Relaxed structures: Mo4S4Se3Te

In Mo4S4Se3Te, one S atom in 8 (site 1 of 4) was replaced by P, As or I. All runs used one cell of 24 atoms, in which the atoms and the lattice relaxed.

Mo4S4Se3Te (P1), relaxed in r2SCAN+D3(BJ) (our DFT code):
24
Lattice="-1.143 3.2653 5.5321 1.1428 3.2653 -5.5321 -12.1452 -1.6323 -5.4001" pbc="T T T"
Mo -8.181 3.265 -7.46
Se -10.016 1.633 -6.873
S -6.889 1.633 -6.235
Mo -8.744 1.633 -4.693
S -4.131 3.266 -4.708
Mo -8.744 4.898 -4.693
Se -10.578 0 -4.116
Se -10.578 3.265 -4.116
Te -0.801 3.266 -4.017
S -7.458 0 -3.464
Mo -2.877 1.633 -3.463
S -7.458 3.265 -3.464
Mo -2.877 4.898 -3.463
S -4.737 1.633 -1.938
Mo -9.324 3.265 -1.928
S -4.737 4.898 -1.938
Se -11.159 1.633 -1.341
Se -1.598 1.633 -1.297
Se -1.598 4.898 -1.297
Mo -3.433 0 -0.733
S -8.032 1.633 -0.702
Mo -3.433 3.266 -0.733
S -5.274 3.266 0.824
Te -1.944 3.266 1.515

Mo4S4Se3Te (started in P1), relaxed in rVV10 (our DFT code) (doubtful: it relaxed to a cell whose proportions differ from the given one's by over 8%):
{"group": "Cm", "cell": {"a": 26.662, "b": 3.319, "c": 5.74, "beta": 102.43}, "sites": [["Mo", "2a", 0.1355, 0, 0.1319], ["Mo", "2a", 0.1358, 0.5, 0.6389], ["Mo", "2a", 0.3658, 0.5, 0.8661], ["Mo", "2a", 0.3662, 0, 0.3667], ["S", "2a", 0.1934, 0, 0.5256], ["S", "2a", 0.1946, 0.5, 0.0287], ["S", "2a", 0.3072, 0, 0.9746], ["S", "2a", 0.3074, 0.5, 0.474], ["Se", "2a", 0.0696, 0.5, 0.9024], ["Se", "2a", 0.4316, 0, 0.0973], ["Se", "2a", 0.432, 0.5, 0.6001], ["Te", "2a", 0.0607, 0, 0.3936]]}

Mo4S4Se3Te (P1), relaxed in optPBE-vdW (VASP):
24
Lattice="-1.1569 3.3037 5.5953 1.1569 3.3036 -5.5953 -12.5219 -1.6518 -5.5089" pbc="T T T"
Mo -8.451 3.304 -7.58
Se -10.314 1.652 -6.989
S -7.147 1.652 -6.34
Mo -9.023 1.652 -4.782
S -4.236 3.303 -4.774
Mo -9.023 4.956 -4.782
Se -10.884 0 -4.199
Se -10.884 3.304 -4.199
Te -0.865 3.303 -4.073
S -7.723 0 -3.539
Mo -2.968 1.652 -3.515
S -7.723 3.304 -3.539
Mo -2.968 4.955 -3.515
S -4.849 1.652 -1.973
Mo -9.608 3.304 -1.984
S -4.849 4.955 -1.973
Se -11.471 1.652 -1.394
Se -1.67 1.652 -1.323
Se -1.67 4.955 -1.323
Mo -3.532 0 -0.753
Mo -3.532 3.303 -0.753
S -8.304 1.652 -0.745
S -5.393 3.303 0.821
Te -2.022 3.303 1.522

Mo4S4Se3Te (started in P1), relaxed in r2SCAN+D3(BJ)-ATM (our DFT code):
{"group": "Cm", "cell": {"a": 26.913, "b": 3.269, "c": 5.656, "beta": 102.09}, "sites": [["Mo", "2a", 0.1351, 0, 0.139], ["Mo", "2a", 0.1354, 0.5, 0.6325], ["Mo", "2a", 0.3664, 0.5, 0.8658], ["Mo", "2a", 0.3667, 0, 0.3659], ["S", "2a", 0.1917, 0, 0.8595], ["S", "2a", 0.1929, 0.5, 0.3589], ["S", "2a", 0.3091, 0, 0.6417], ["S", "2a", 0.3092, 0.5, 0.1423], ["Se", "2a", 0.0712, 0.5, 0.2388], ["Se", "2a", 0.4302, 0, 0.7635], ["Se", "2a", 0.4305, 0.5, 0.2621], ["Te", "2a", 0.0624, 0, 0.73]]}

Mo4S4Se3Te (P1), relaxed in HSE06+D3(BJ) (our DFT code):
24
Lattice="-1.1233 3.2046 5.4287 1.1243 3.2051 -5.4288 -11.598 -1.6041 -5.2281" pbc="T T T"
Mo -7.798 3.203 -7.27
Se -9.625 1.6 -6.695
S -6.505 1.6 -6.064
Mo -8.346 1.6 -4.554
S -3.99 3.206 -4.607
Mo -8.345 4.805 -4.554
Se -10.172 -0.002 -3.998
Se -10.171 3.203 -3.998
Te -0.673 3.205 -3.916
Mo -2.733 1.603 -3.38
Mo -2.733 4.808 -3.38
S -7.063 -0.002 -3.341
S -7.062 3.202 -3.341
S -4.58 1.603 -1.887
S -4.58 4.808 -1.887
Mo -8.922 3.202 -1.841
Se -10.749 1.6 -1.266
Se -1.449 1.603 -1.246
Se -1.448 4.808 -1.246
Mo -3.28 0.001 -0.699
Mo -3.279 3.206 -0.699
S -7.629 1.6 -0.635
S -5.114 3.205 0.822
Te -1.797 3.205 1.512

Mo4S4Se3Te (P1), relaxed in LDA (CP2K):
24
Lattice="-1.1319 3.232 5.4713 1.1312 3.2321 -5.4715 -11.9067 -1.6146 -5.3164" pbc="T T T"
Mo -7.943 3.233 -7.346
Se -9.781 1.617 -6.772
S -6.653 1.617 -6.131
S -4.142 3.232 -4.665
Mo -8.502 1.617 -4.61
Mo -8.502 4.849 -4.61
Se -10.338 0.001 -4.044
Se -10.339 3.233 -4.044
Te -0.798 3.233 -3.971
S -7.216 0.001 -3.392
Mo -2.89 1.617 -3.435
S -7.217 3.233 -3.392
Mo -2.89 4.849 -3.435
S -4.74 1.616 -1.93
Mo -9.074 3.233 -1.875
S -4.741 4.848 -1.93
Se -10.912 1.617 -1.3
Se -1.605 1.617 -1.287
Se -1.605 4.849 -1.287
Mo -3.44 0.001 -0.732
S -7.785 1.617 -0.66
Mo -3.44 3.233 -0.732
S -5.274 3.232 0.806
Te -1.929 3.233 1.5

P substituting for S (site 1 of 4) in Mo4S4Se3Te (P1), 1 in 8, relaxed in r2SCAN+D3(BJ) (our DFT code):
24
Lattice="-1.1503 3.28 5.5571 1.1433 3.2785 -5.5577 -11.817 -1.6268 -5.3483" pbc="T T T"
Se -9.699 1.656 -6.842
Mo -2.27 3.273 -6.277
P -6.596 1.659 -6.209
Mo -8.434 1.659 -4.655
S -4.099 3.262 -4.713
Se -10.269 0.006 -4.082
Se -10.274 3.306 -4.081
Te -0.784 3.279 -4.019
Mo -2.854 1.634 -3.461
Mo -2.87 4.913 -3.463
S -7.175 0.018 -3.426
S -7.177 3.297 -3.427
Mo -9.016 0.019 -1.878
S -4.697 1.634 -1.925
Mo -9.016 3.298 -1.878
S -4.715 4.913 -1.915
Se -1.577 1.636 -1.286
Se -10.859 1.658 -1.273
Se -1.586 4.916 -1.292
S -7.752 1.657 -0.652
Mo -3.416 3.275 -0.719
S -5.244 3.283 0.845
Mo -9.58 1.657 0.903
Te -1.93 3.273 1.539

P substituting for S (site 1 of 4) in Mo4S4Se3Te (P1), 1 in 8, relaxed in rVV10 (our DFT code) (doubtful: it relaxed to a cell whose proportions differ from the given one's by over 8%):
24
Lattice="-1.1706 3.3338 5.6464 1.1626 3.3324 -5.6472 -11.9186 -1.6517 -5.4133" pbc="T T T"
Se -9.807 1.682 -6.938
P -6.656 1.685 -6.296
S -4.126 3.318 -4.782
Mo -8.514 1.686 -4.715
Se -10.384 0.005 -4.135
Te -0.758 3.335 -4.076
Se -10.39 3.36 -4.135
S -7.24 0.018 -3.466
Mo -2.866 1.663 -3.511
S -7.243 3.35 -3.467
Mo -2.882 4.996 -3.513
Mo -9.108 0.019 -1.893
S -4.735 1.663 -1.949
Mo -9.108 3.352 -1.893
S -4.752 4.995 -1.94
Se -10.986 1.684 -1.28
Se -1.563 1.666 -1.299
Se -1.573 4.999 -1.305
Mo -3.434 -0.003 -0.724
Mo -3.437 3.331 -0.725
S -7.828 1.684 -0.65
Mo -9.679 1.684 0.933
S -5.291 3.338 0.866
Te -1.923 3.33 1.572

P substituting for S (site 1 of 4) in Mo4S4Se3Te (P1), 1 in 8, relaxed in optPBE-vdW (VASP):
24
Lattice="-1.1644 3.319 5.6216 1.1599 3.3181 -5.6219 -12.1885 -1.6514 -5.4542" pbc="T T T"
Se -9.991 1.67 -6.955
P -6.853 1.672 -6.312
S -4.2 3.305 -4.78
Mo -8.708 1.672 -4.738
Se -10.571 0 -4.16
Se -10.573 3.341 -4.16
Te -0.845 3.317 -4.077
S -7.434 0.013 -3.496
Mo -2.944 1.655 -3.515
S -7.436 3.33 -3.497
Mo -2.956 4.973 -3.517
S -4.809 1.654 -1.961
S -4.822 4.973 -1.954
Mo -9.295 0.014 -1.93
Mo -9.296 3.33 -1.93
Se -11.166 1.671 -1.322
Se -1.648 1.656 -1.313
Se -1.654 4.975 -1.318
Mo -3.511 -0.005 -0.741
S -8.018 1.671 -0.691
Mo -3.512 3.315 -0.741
S -5.362 3.321 0.843
Mo -9.866 1.672 0.883
Te -2.006 3.314 1.545

P substituting for S (site 1 of 4) in Mo4S4Se3Te (P1), 1 in 8, relaxed in r2SCAN+D3(BJ)-ATM (our DFT code):
24
Lattice="-1.1504 3.2842 5.5646 1.1486 3.2837 -5.5647 -11.954 -1.6392 -5.3778" pbc="T T T"
Se -9.792 1.648 -6.865
P -6.691 1.649 -6.231
Mo -8.529 1.649 -4.674
S -4.134 3.271 -4.727
Se -10.366 -0.005 -4.099
Se -10.367 3.301 -4.099
Te -0.819 3.283 -4.033
Mo -2.891 1.638 -3.474
Mo -2.903 4.922 -3.476
S -7.27 0.006 -3.445
S -7.271 3.29 -3.445
Mo -9.111 0.007 -1.893
S -4.737 1.638 -1.936
Mo -9.111 3.29 -1.893
S -4.75 4.922 -1.927
Se -10.954 1.648 -1.289
Se -1.617 1.639 -1.297
Se -1.622 4.923 -1.302
Mo -3.453 -0.004 -0.729
S -7.847 1.648 -0.667
Mo -3.454 3.281 -0.729
S -5.283 3.289 0.838
Mo -9.676 1.648 0.891
Te -1.968 3.278 1.532

P substituting for S (site 1 of 4) in Mo4S4Se3Te (P1), 1 in 8, relaxed in HSE06+D3(BJ) (our DFT code):
24
Lattice="-1.1218 3.2157 5.4498 1.1203 3.216 -5.4503 -11.2717 -1.6048 -5.1871" pbc="T T T"
Se -9.303 1.613 -6.669
Mo -2.143 3.212 -6.136
P -6.191 1.614 -6.043
S -3.965 3.196 -4.614
Mo -8.03 1.614 -4.522
Se -9.862 -0.003 -3.97
Se -9.864 3.228 -3.97
Te -0.661 3.219 -3.919
Mo -2.714 1.606 -3.379
Mo -2.735 4.821 -3.382
S -6.777 0.003 -3.313
S -6.777 3.223 -3.313
S -4.538 1.606 -1.875
S -4.565 4.821 -1.856
Mo -8.608 0.007 -1.803
Mo -8.607 3.22 -1.803
Se -10.442 1.614 -1.21
Se -1.429 1.606 -1.238
Se -1.437 4.822 -1.247
Mo -3.263 3.216 -0.687
S -7.343 1.613 -0.595
S -5.084 3.229 0.836
Mo -9.159 1.613 0.927
Te -1.781 3.209 1.531

P substituting for S (site 1 of 4) in Mo4S4Se3Te (P1), 1 in 8, relaxed in LDA (CP2K):
24
Lattice="-1.137 3.2442 5.4928 1.1362 3.2439 -5.4927 -11.6022 -1.621 -5.2634" pbc="T T T"
Se -9.481 1.627 -6.739
Mo -2.282 3.238 -6.208
P -6.364 1.628 -6.101
S -4.105 3.225 -4.668
Mo -8.214 1.628 -4.569
Se -10.056 -0.004 -4.01
Te -0.774 3.243 -3.968
Se -10.057 3.258 -4.009
S -6.96 0.004 -3.355
Mo -2.861 1.618 -3.429
S -6.96 3.25 -3.355
Mo -2.878 4.861 -3.432
S -4.695 1.618 -1.915
S -4.715 4.862 -1.9
Mo -8.791 0.008 -1.828
Mo -8.79 3.247 -1.828
Se -1.578 1.618 -1.272
Se -1.586 4.862 -1.28
Se -10.637 1.628 -1.238
Mo -3.418 3.241 -0.716
S -7.531 1.627 -0.611
S -5.241 3.253 0.825
Mo -9.353 1.627 0.921
Te -1.91 3.236 1.525

As substituting for S (site 1 of 4) in Mo4S4Se3Te (P1), 1 in 8, relaxed in r2SCAN+D3(BJ) (our DFT code):
24
Lattice="-1.1599 3.2858 5.5651 1.1527 3.2839 -5.5654 -11.8421 -1.6292 -5.3412" pbc="T T T"
Se -9.704 1.655 -6.839
As -6.494 1.658 -6.179
S -4.085 3.273 -4.714
Mo -8.482 1.66 -4.634
Se -10.315 0.003 -4.082
Se -10.321 3.31 -4.082
Te -0.776 3.286 -4.018
Mo -2.847 1.64 -3.461
Mo -2.857 4.925 -3.462
S -7.221 0.014 -3.423
S -7.222 3.301 -3.424
Mo -9.062 0.034 -1.882
S -4.695 1.64 -1.925
Mo -9.062 3.283 -1.884
S -4.705 4.924 -1.918
Se -1.575 1.643 -1.282
Se -10.91 1.657 -1.269
Se -1.582 4.927 -1.286
Mo -3.41 -0.003 -0.716
Mo -3.414 3.284 -0.717
S -7.803 1.658 -0.644
Mo -9.631 1.657 0.912
S -5.24 3.289 0.852
Te -1.932 3.283 1.546

As substituting for S (site 1 of 4) in Mo4S4Se3Te (P1), 1 in 8, relaxed in rVV10 (our DFT code) (doubtful: it relaxed to a cell whose proportions differ from the given one's by over 8%):
24
Lattice="-1.1811 3.3399 5.6551 1.177 3.3385 -5.6551 -11.9615 -1.6623 -5.4036" pbc="T T T"
Se -9.821 1.677 -6.935
As -6.548 1.678 -6.261
S -4.111 3.33 -4.781
Mo -8.576 1.68 -4.693
Se -10.445 -0.004 -4.137
Te -0.749 3.34 -4.071
Se -10.449 3.36 -4.137
S -7.3 0.008 -3.463
Mo -2.862 1.668 -3.508
S -7.301 3.349 -3.463
Mo -2.869 5.007 -3.51
Mo -9.169 0.029 -1.898
S -4.736 1.667 -1.948
Mo -9.168 3.329 -1.899
S -4.742 5.007 -1.941
Se -11.053 1.679 -1.275
Se -1.565 1.67 -1.293
Se -1.569 5.008 -1.296
Mo -3.435 -0.002 -0.719
Mo -3.438 3.338 -0.72
S -7.893 1.679 -0.641
Mo -9.746 1.678 0.942
S -5.29 3.344 0.875
Te -1.928 3.338 1.582

As substituting for S (site 1 of 4) in Mo4S4Se3Te (P1), 1 in 8, relaxed in optPBE-vdW (VASP):
24
Lattice="-1.1718 3.3246 5.6296 1.1725 3.3245 -5.6295 -12.2147 -1.664 -5.4463" pbc="T T T"
Se -9.995 1.658 -6.947
As -6.731 1.657 -6.274
S -4.182 3.322 -4.784
Mo -8.757 1.658 -4.714
Mo -8.747 4.982 -4.734
Se -10.62 -0.016 -4.157
Se -10.62 3.332 -4.157
Te -0.832 3.328 -4.079
S -7.483 -0.006 -3.491
Mo -2.935 1.665 -3.518
S -7.482 3.32 -3.49
Mo -2.939 4.99 -3.519
S -4.805 1.665 -1.964
S -4.807 4.99 -1.959
Mo -9.342 0.014 -1.93
Mo -9.342 3.301 -1.93
Se -11.219 1.658 -1.314
Se -1.644 1.665 -1.312
Se -1.646 4.989 -1.315
Mo -3.507 0.002 -0.741
S -8.07 1.657 -0.678
Mo -3.507 3.328 -0.741
S -5.354 3.334 0.846
Te -2.005 3.326 1.549

As substituting for S (site 1 of 4) in Mo4S4Se3Te (P1), 1 in 8, relaxed in r2SCAN+D3(BJ)-ATM (our DFT code):
24
Lattice="-1.1593 3.2899 5.5726 1.1587 3.2894 -5.5725 -11.9776 -1.6441 -5.3704" pbc="T T T"
Se -9.796 1.647 -6.863
As -6.584 1.647 -6.201
Mo -8.576 1.647 -4.655
S -4.118 3.281 -4.727
Se -10.412 -0.01 -4.101
Se -10.412 3.303 -4.1
Te -0.809 3.29 -4.031
Mo -2.884 1.643 -3.473
Mo -2.889 4.933 -3.474
S -7.315 0.001 -3.443
S -7.315 3.293 -3.443
Mo -9.155 0.02 -1.898
S -4.733 1.643 -1.935
Mo -9.155 3.274 -1.899
S -4.738 4.933 -1.929
Se -11.004 1.647 -1.286
Se -1.614 1.644 -1.292
Se -1.617 4.933 -1.295
Mo -3.45 -0.002 -0.725
S -7.897 1.647 -0.659
Mo -3.45 3.289 -0.725
S -5.277 3.295 0.846
Mo -9.727 1.647 0.898
Te -1.968 3.287 1.54

As substituting for S (site 1 of 4) in Mo4S4Se3Te (P1), 1 in 8, relaxed in HSE06+D3(BJ) (our DFT code):
24
Lattice="-1.131 3.2214 5.4588 1.1276 3.2211 -5.4593 -11.3052 -1.6038 -5.1849" pbc="T T T"
Se -9.322 1.619 -6.675
Mo -2.132 3.218 -6.139
As -6.112 1.622 -6.025
S -3.953 3.204 -4.612
Mo -8.087 1.622 -4.511
Se -9.915 -0.001 -3.98
Se -9.918 3.239 -3.98
Te -0.654 3.223 -3.915
Mo -2.709 1.608 -3.375
Mo -2.724 4.828 -3.378
S -6.828 0.008 -3.318
S -6.829 3.233 -3.318
S -4.539 1.607 -1.871
S -4.556 4.829 -1.856
Mo -8.662 0.027 -1.816
Mo -8.661 3.214 -1.817
Se -10.499 1.62 -1.213
Se -1.427 1.609 -1.231
Se -1.435 4.83 -1.238
Mo -3.262 3.22 -0.68
S -7.399 1.62 -0.595
S -5.081 3.23 0.848
Mo -9.215 1.62 0.928
Te -1.784 3.215 1.541

As substituting for S (site 1 of 4) in Mo4S4Se3Te (P1), 1 in 8, relaxed in LDA (CP2K):
24
Lattice="-1.1486 3.2494 5.5 1.1475 3.2486 -5.4998 -11.6313 -1.6228 -5.2521" pbc="T T T"
Se -9.493 1.63 -6.74
Mo -2.266 3.244 -6.205
As -6.277 1.631 -6.075
S -4.088 3.233 -4.661
Mo -8.268 1.631 -4.553
Se -10.107 -0.004 -4.016
Te -0.763 3.247 -3.958
Se -10.109 3.265 -4.015
S -7.011 0.004 -3.355
Mo -2.852 1.62 -3.42
S -7.01 3.256 -3.355
Mo -2.863 4.869 -3.423
S -4.692 1.62 -1.907
S -4.702 4.87 -1.896
Mo -8.843 0.025 -1.836
Mo -8.842 3.237 -1.837
Se -1.574 1.621 -1.26
Se -1.58 4.87 -1.266
Se -10.694 1.631 -1.238
Mo -3.414 3.246 -0.705
S -7.587 1.63 -0.607
S -5.235 3.256 0.839
Mo -9.41 1.63 0.926
Te -1.911 3.243 1.541

I substituting for S (site 1 of 4) in Mo4S4Se3Te (P1), 1 in 8, relaxed in r2SCAN+D3(BJ) (our DFT code):
24
Lattice="-1.1742 3.291 5.5705 1.1769 3.2915 -5.5702 -12.3976 -1.6508 -5.4196" pbc="T T T"
Se -10.211 1.643 -6.92
I -6.75 1.641 -6.194
Mo -9.061 1.642 -4.658
S -4.08 3.3 -4.714
Se -10.9 -0.003 -4.169
Se -10.898 3.289 -4.169
Te -0.774 3.287 -4.015
S -7.773 -0.009 -3.501
Mo -2.853 1.645 -3.46
S -7.771 3.292 -3.502
Mo -2.84 4.934 -3.457
Mo -9.633 0.068 -1.995
Mo -9.631 3.216 -1.995
S -4.726 1.644 -1.932
S -4.706 4.937 -1.938
Se -11.497 1.643 -1.371
Se -1.59 1.644 -1.28
Se -1.583 4.934 -1.275
Mo -3.42 -0.001 -0.717
S -8.364 1.641 -0.714
Mo -3.423 3.289 -0.722
Mo -10.228 1.642 0.829
S -5.255 3.281 0.857
Te -1.951 3.291 1.549

I substituting for S (site 1 of 4) in Mo4S4Se3Te (P1), 1 in 8, relaxed in rVV10 (our DFT code) (doubtful: it relaxed to a cell whose proportions differ from the given one's by over 8%):
24
Lattice="-1.1969 3.3418 5.6549 1.2038 3.3435 -5.6545 -12.4545 -1.6843 -5.4584" pbc="T T T"
Se -10.261 1.668 -6.996
I -6.738 1.664 -6.252
S -4.109 3.35 -4.775
Mo -9.089 1.659 -4.695
Se -10.97 -0.008 -4.207
Se -10.963 3.337 -4.205
Te -0.746 3.333 -4.059
S -7.78 -0.015 -3.52
Mo -2.87 1.668 -3.502
S -7.783 3.337 -3.52
Mo -2.853 5.007 -3.498
Mo -9.673 0.068 -1.996
S -4.772 1.666 -1.953
Mo -9.671 3.261 -1.989
S -4.747 5.012 -1.96
Se -11.578 1.665 -1.361
Se -1.582 1.665 -1.286
Se -1.571 5.006 -1.279
Mo -3.45 -0.005 -0.718
S -8.385 1.662 -0.689
Mo -3.451 3.337 -0.723
Mo -10.279 1.665 0.875
S -5.307 3.327 0.88
Te -1.95 3.337 1.588

I substituting for S (site 1 of 4) in Mo4S4Se3Te (P1), 1 in 8, relaxed in optPBE-vdW (VASP):
24
Lattice="-1.1937 3.3284 5.6314 1.1983 3.3295 -5.6311 -12.7678 -1.6729 -5.5114" pbc="T T T"
Se -10.497 1.662 -7.025
I -6.975 1.659 -6.28
S -4.183 3.334 -4.776
Mo -9.33 1.656 -4.735
Se -11.2 -0.005 -4.243
Se -11.196 3.325 -4.242
Te -0.835 3.323 -4.063
S -8.029 -0.012 -3.564
S -8.03 3.327 -3.564
Mo -2.944 1.663 -3.506
Mo -2.932 4.989 -3.503
Mo -9.911 0.066 -2.043
S -4.837 1.661 -1.963
Mo -9.909 3.253 -2.039
S -4.819 4.992 -1.967
Se -11.803 1.66 -1.416
Se -1.664 1.661 -1.298
Se -1.656 4.988 -1.294
Mo -3.522 -0.003 -0.732
S -8.631 1.658 -0.745
Mo -3.523 3.325 -0.736
Mo -10.517 1.66 0.813
S -5.378 3.319 0.856
Te -2.034 3.326 1.564

I substituting for S (site 1 of 4) in Mo4S4Se3Te (P1), 1 in 8, relaxed in r2SCAN+D3(BJ)-ATM (our DFT code):
24
Lattice="-1.1788 3.2948 5.5773 1.1818 3.2956 -5.5771 -12.5711 -1.6532 -5.4523" pbc="T T T"
Se -10.339 1.645 -6.951
I -6.867 1.643 -6.22
Mo -9.192 1.644 -4.687
S -4.12 3.301 -4.726
Se -11.033 -0.003 -4.194
Se -11.031 3.292 -4.194
Te -0.812 3.291 -4.025
S -7.907 -0.009 -3.528
Mo -2.892 1.647 -3.469
S -7.906 3.296 -3.528
Mo -2.881 4.94 -3.467
Mo -9.765 0.067 -2.019
Mo -9.763 3.221 -2.018
S -4.765 1.645 -1.94
S -4.749 4.943 -1.945
Se -11.629 1.645 -1.396
Se -1.633 1.646 -1.286
Se -1.626 4.939 -1.282
Mo -3.463 -0.002 -0.723
S -8.5 1.643 -0.735
Mo -3.465 3.293 -0.726
Mo -10.365 1.644 0.809
S -5.299 3.286 0.852
Te -1.994 3.294 1.548

I substituting for S (site 1 of 4) in Mo4S4Se3Te (P1), 1 in 8, relaxed in LDA (CP2K):
24
Lattice="-1.165 3.2487 5.4956 1.1715 3.25 -5.4949 -12.2415 -1.6373 -5.3298" pbc="T T T"
Se -10.069 1.62 -6.82
I -6.582 1.616 -6.083
S -4.083 3.258 -4.654
Mo -8.903 1.615 -4.587
Se -10.751 -0.007 -4.105
Se -10.746 3.243 -4.104
Te -0.758 3.241 -3.948
S -7.61 -0.014 -3.431
Mo -2.862 1.622 -3.415
S -7.609 3.244 -3.431
Mo -2.844 4.868 -3.411
Mo -9.472 0.056 -1.949
S -4.731 1.62 -1.917
Mo -9.469 3.179 -1.946
S -4.704 4.872 -1.922
Se -11.339 1.619 -1.345
Se -1.591 1.619 -1.256
Se -1.58 4.867 -1.249
Mo -3.426 -0.004 -0.709
S -8.198 1.615 -0.681
Mo -3.427 3.244 -0.712
Mo -10.06 1.617 0.837
S -5.25 3.234 0.842
Te -1.929 3.244 1.542
